Relaxed structures: Ce2SeF4

Films of Ce2SeF4 with (10-11) faces were cut to different thicknesses. Each has the bulk's composition, and bare surfaces. The in-plane lattice was held at the bulk's, and all atoms relaxed.

Ce2SeF4 (R-3m), spin-polarized, relaxed in PBEsol:
{"group": "R-3m", "cell": {"a": 4.092, "c": 22.727}, "sites": [["Ce", "6c", 0, 0, 0.244], ["F", "6c", 0, 0, 0.1393], ["F", "6c", 0, 0, 0.4313], ["Se", "3a", 0, 0, 0]]}

The (10-11) surface of Ce2SeF4 (R-3m), 3.5 Å film, spin-polarized, relaxed in PBEsol:
7
Lattice="7.9357 0 0 -1.0552 3.9539 0 0 0 16.0205" pbc="T T F"
F 4.227 3.246 5.394
F 3.644 0.973 7.407
Ce 4.312 3.269 7.406
Se 6.88 1.836 8.01
Ce 1.513 0.404 8.615
F 2.181 2.7 8.614
F 1.598 0.427 10.627

The (10-11) surface of Ce2SeF4 (R-3m), 7.0 Å film, spin-polarized, relaxed in PBEsol:
14
Lattice="7.9357 0 0 -1.0552 3.9539 0 0 0 19.5221" pbc="T T F"
F 5.036 3.462 4.978
F 4.173 1.114 6.666
Ce 4.849 3.412 6.976
Se -0.51 1.982 7.592
F 2.618 2.816 7.849
Ce 2.098 0.56 8.001
F 4.105 1.095 9.336
F 1.721 0.459 10.186
Ce 3.727 0.995 11.521
F 2.153 2.692 11.673
Se 5.28 3.527 11.931
Ce -0.078 2.097 12.546
F 1.652 0.441 12.856
F -0.266 2.047 14.544

The (10-11) surface of Ce2SeF4 (R-3m), 10.5 Å film, spin-polarized, relaxed in PBEsol:
21
Lattice="7.9357 0 0 -1.0552 3.9539 0 0 0 23.0236" pbc="T T F"
F 0.458 0.122 6.551
F 5.476 1.461 6.577
F 2.79 2.862 7.324
Ce 5.33 3.54 7.672
Ce 2.213 0.591 7.973
Se -0.23 2.056 8.823
F 4.47 1.193 8.952
F 1.997 0.533 10.293
F 2.853 2.879 10.333
Ce 4.167 1.112 11.384
Se 5.825 3.672 11.512
Ce 0.603 2.279 11.64
F 1.917 0.512 12.691
F 2.773 2.858 12.731
F 0.3 2.198 14.072
Se 5 1.334 14.201
Ce 2.557 2.8 15.051
Ce 6.32 3.804 15.352
F 1.98 0.528 15.699
F 7.23 1.929 16.447
F 4.312 3.268 16.473
